Crystal record: KBa2SbO5 (Immm)

KBa2SbO5 was modelled from KBa2BiO5 (Immm) by replacing Bi by Sb.

Structure relaxed by r2SCAN in our DFT code. Also run on that structure: G0W0@HSE06 (VASP). Relaxed separately: PBEsol (our DFT code) and the machine-learned potential SevenNet-l3i5.

Computing times, on virtual CPUs of a shared AMD EPYC server
Method | k-points | One run
r2SCAN (our DFT code) | 7×7×7 | 62 s on 1 CPU
PBEsol (our DFT code) | 7×7×7 | 38 s on 1 CPU
r2SCAN+rVV10 (our DFT code) | 7×7×7 | 42 s on 1 CPU
revPBE0 (VASP) | 4×4×4 | not given
HSE06 (our DFT code) | 4×4×4 | 47 s on 1 CPU
G0W0@HSE06 (VASP) | 3×3×3 | not given
evGW@r2SCAN (VASP) | 3×3×3 | not given
G0W0+BSE (VASP) | 6×6×6 | not given
SevenNet-l3i5 | n/a | under 1 s on 1 CPU
One run is the wall time to compute the 9-atom cell from scratch, at fixed geometry with those k-points, plus any analysis of its bands, orbitals and charges, which differs between methods. The time of a method with +BSE in its name includes its semilocal bands and screening, but not the run whose gap it borrows.

The G0W0@HSE06 gap is rough, as its basis and k-mesh aren't fully converged. Spin-orbit coupling is left out of the properties listed below, though the crystal holds Sb.

The crystal is orthorhombic (Immm). Its primitive cell in fractional coordinates:
a, b, c = 4.091, 6.416, 7.117 Å; α, β, γ = 116.79°, 106.7°, 90°
O 0 0.5 0
O 0.621 0.8347 0.2421
O 0.379 0.1653 0.7579
O 0.621 0.4074 0.2421
O 0.379 0.5926 0.7579
K 0 0 0
Ba 0.2259 0.7259 0.4519
Ba 0.7741 0.2741 0.5481
Sb 0.5 0.5 0

Ba has 7 O at 2.60 to 2.77 Å; Sb has 6 O at 2.00 to 2.05 Å.

Property | r2SCAN | G0W0@HSE06 | PBEsol | SevenNet-l3i5
Band gap (eV) | 3.28 | 4.91 | 2.67 | n/a
Formation energy (eV/atom) | −2.314 | n/a | −2.180 | −2.112
Volume per atom (Å³) | 17.54 | n/a | 17.33 | 18.33
Mean static permittivity | 16.9 | n/a | 21.7 | n/a
Bulk modulus (GPa) | n/a | n/a | 82 | 69
Harmonic-mean electron mass (m_e) | 0.463 | n/a | 0.471 | n/a
Mean electronic permittivity | 3.54 | n/a | 3.88 | n/a
Shear modulus (GPa) | n/a | n/a | 28 | 30

In r2SCAN the gap is nearly direct; the valence edge is mainly O p. evGW@r2SCAN tends to overestimate gaps. The self-consistent evGW@r2SCAN in the program VASP gives a band gap of 4.98 eV. Excitons were added by the Bethe-Salpeter equation (G0W0+BSE, in VASP), on r2SCAN bands moved rigidly to the gap of G0W0@HSE06. In tests, such excitons' binding energies lay 10 to 90% above those of published calculations. The ions are held still. In a polar crystal their screening weakens the real binding, at times severalfold if it is well under 1 eV. The equation's k-mesh and limited bands can put its refractive index 5% off, or 10% near the absorption edge. Too narrow a borrowed gap puts the excitons too low by as much, and an index too high. In G0W0+BSE, the lowest direct exciton's binding energy is 0.69 eV and the mean refractive index at 589 nm is 1.90. The binding energy counts from the smallest direct gap, and that exciton is dark or weak.

At 0 K, r2SCAN finds no imaginary vibration at the zone centre.